Computed properties of TiWO5 (I4mm)

TiWO5 was derived from HfWO5 (I4mm; itself made from Ta2O5 by substitution) by replacing Hf by Ti.

PBE: plane-wave DFT (GPAW), gave the structure
CHGNet 0.3.0: machine-learned potential, relaxed for itself

Computing times, on virtual CPUs of a shared server
Method | k-points | One run
PBE (GPAW) | 8×8×8 | 2 min on 6 CPUs
CHGNet 0.3.0 | n/a | under 1 s on 1 CPU
One run is the wall time to compute the 7-atom cell from scratch, at fixed geometry with those k-points, plus any analysis of its bands, orbitals and charges, which differs between methods.

A machine-learned potential finds that this structure, once disturbed, distorts and gains at least 80 meV per atom. Spin-orbit coupling is left out of the properties listed below, though the crystal holds W.

data_TiWO5
_symmetry_space_group_name_H-M 'I4mm'
_symmetry_Int_Tables_number 107
_cell_length_a 5.169
_cell_length_b 5.169
_cell_length_c 9.279
_cell_angle_alpha 90
_cell_angle_beta 90
_cell_angle_gamma 90
loop_
_atom_site_label
_atom_site_fract_x
_atom_site_fract_y
_atom_site_fract_z
O1 0 0 0.0031
O2 0.2473 0.2473 0.2498
Ti1 0 0 0.7996
W1 0 0 0.1981

Ti has 5 O at 1.89 to 1.90 Å; W has 5 O at 1.81 to 1.87 Å.

Band gap (eV): PBE gives 0.73
Formation energy (eV/atom): PBE gives −2.393
Volume per atom (Å³): PBE gives 17.71, CHGNet 0.3.0 gives 17.73

In PBE the gap is direct; the valence edge is mainly O p; the conduction edge is mainly Ti d and W d.

At 0 K, CHGNet 0.3.0 finds it unstable, with imaginary vibration at the zone centre (down to 78i cm⁻¹).